LaCo2GeSb (P4/nmm)

LaCo2GeSb was built from LaPd2GeSb (P4/nmm) by replacing Pd by Ag, then replacing Ag by Co.

How was it computed?
Structure relaxed by r2SCAN in the program VASP. Also run on that structure: PBEsol+SOC (VASP). Relaxed separately: PBEsol (VASP) and the machine-learned potential PET-OMat-S.

Computing times, on virtual CPUs of a shared Intel Xeon server
Method | k-points | One run
r2SCAN (VASP) | 7×7×3 | not given
r2SCAN (GPAW) | 7×7×3 | 6.4 min on 8 CPUs
PBEsol (VASP) | 7×7×3 | not given
PBEsol+SOC (VASP) | 7×7×3 | not given
PET-OMat-S | n/a | under 1 s on 1 CPU
PBEsol+DMFT (w2dynamics) | 8×8×4 | not given
One run is the wall time to compute the 10-atom cell from scratch, at fixed geometry with those k-points, plus any analysis of its bands, orbitals and charges, which differs between methods. DMFT's k-points and times are for primitive cells, which can have fewer atoms, and one run covers its bands and all the iterations of its loop.

r2SCAN tends to overstate a metal's moments. The density of states is a broadened average over interpolated bands, and can be 20% or more from the value at the Fermi level itself. Bulk LaCo2GeSb was computed with parallel spins. At its relaxed geometry under PBEsol, one antiparallel start ends about 30 meV per magnetic atom higher, and no other order was tried. That test may not hold for r2SCAN, which finds much larger moments.

Where are the atoms?
The crystal is tetragonal, P4/nmm (No. 129, origin choice 1), with a = 4.310 Å, c = 9.936 Å. Its sites are Ge 2b (0, 0, 1/2); Co 2a (0, 0, 0), 2c (0, 1/2, 0.392); Sb 2c (0, 1/2, 0.136); La 2c (1/2, 0, 0.262).

What is known of its stability?
At 0 K, PET-OMat-S finds no imaginary vibration in a supercell of 40 atoms.

What does the calculation predict?
Formation energy (eV/atom): r2SCAN gives −0.526, PBEsol gives −0.601, PET-OMat-S gives −0.554
Spin moment per atom (μB): r2SCAN gives 0.20, PBEsol gives 0.11, PBEsol+SOC gives 0.13
Volume per atom (Å³): r2SCAN gives 18.46, PBEsol gives 17.83, PET-OMat-S gives 18.61
Bulk modulus (GPa): PET-OMat-S gives 105
Density of states at E_F (states/eV per atom): r2SCAN gives 0.82, PBEsol gives 0.83, PBEsol+SOC gives 0.88

It has no band gap in r2SCAN, and the states at the Fermi level are mainly Co d. OFR2 in the program VASP has no result, as it failed a test of convergence. Dynamical mean-field theory (PBEsol+DMFT in w2dynamics; U = 7.3 eV and J = 0.88 eV on Co d; a static U of 2 eV on Sb p; no 4f states) describes the paramagnet at 600 K. Such results depend on U and J, and some true Mott insulators stay metals. The paramagnet is a Fermi liquid. It has a mass enhancement of 1.7 and no large unscreened d moment.